Relaxed structures: CoSi

A uniaxial stress strained CoSi along [110]. Positive strain is tensile. The atoms and the rest of the lattice relaxed, so that the only stress is the imposed one.

CoSi (P213), -1.5% uniaxial strain along [110], relaxed in PBEsol (Quantum ESPRESSO) (doubtful):
{"group": "P2_1", "cell": {"a": 4.361, "b": 4.406, "c": 4.362, "beta": 91.11}, "sites": [["Co", "2a", 0.1034, 0.8538, 0.3549], ["Co", "2a", 0.3956, 0.6452, 0.8533], ["Si", "2a", 0.094, 0.3436, 0.1567], ["Si", "2a", 0.4069, 0.1573, 0.6563]]}

CoSi (P213), -3% uniaxial strain along [110], relaxed in PBEsol (Quantum ESPRESSO) (doubtful):
{"group": "P2_1", "cell": {"a": 4.335, "b": 4.424, "c": 4.339, "beta": 92.21}, "sites": [["Co", "2a", 0.1024, 0.8534, 0.3554], ["Co", "2a", 0.3957, 0.6448, 0.8522], ["Si", "2a", 0.0945, 0.344, 0.1568], ["Si", "2a", 0.4072, 0.1579, 0.6559]]}

CoSi (P213), -4.5% uniaxial strain along [110], relaxed in PBEsol (Quantum ESPRESSO) (doubtful):
{"group": "P2_1", "cell": {"a": 4.312, "b": 4.447, "c": 4.321, "beta": 93.39}, "sites": [["Co", "2a", 0.1014, 0.853, 0.3562], ["Co", "2a", 0.3959, 0.644, 0.8511], ["Si", "2a", 0.0947, 0.3446, 0.157], ["Si", "2a", 0.4078, 0.1585, 0.6554]]}

CoSi (P213), -4.5% uniaxial strain along [110], other dimensions held, relaxed in PBEsol (Quantum ESPRESSO) (doubtful):
{"group": "P2_1", "cell": {"a": 4.287, "b": 4.384, "c": 4.287, "beta": 92.64}, "sites": [["Co", "2a", 0.1492, 0.3548, 0.1036], ["Co", "2a", 0.3548, 0.6476, 0.6014], ["Si", "2a", 0.1569, 0.1552, 0.595], ["Si", "2a", 0.3444, 0.8425, 0.0929]]}
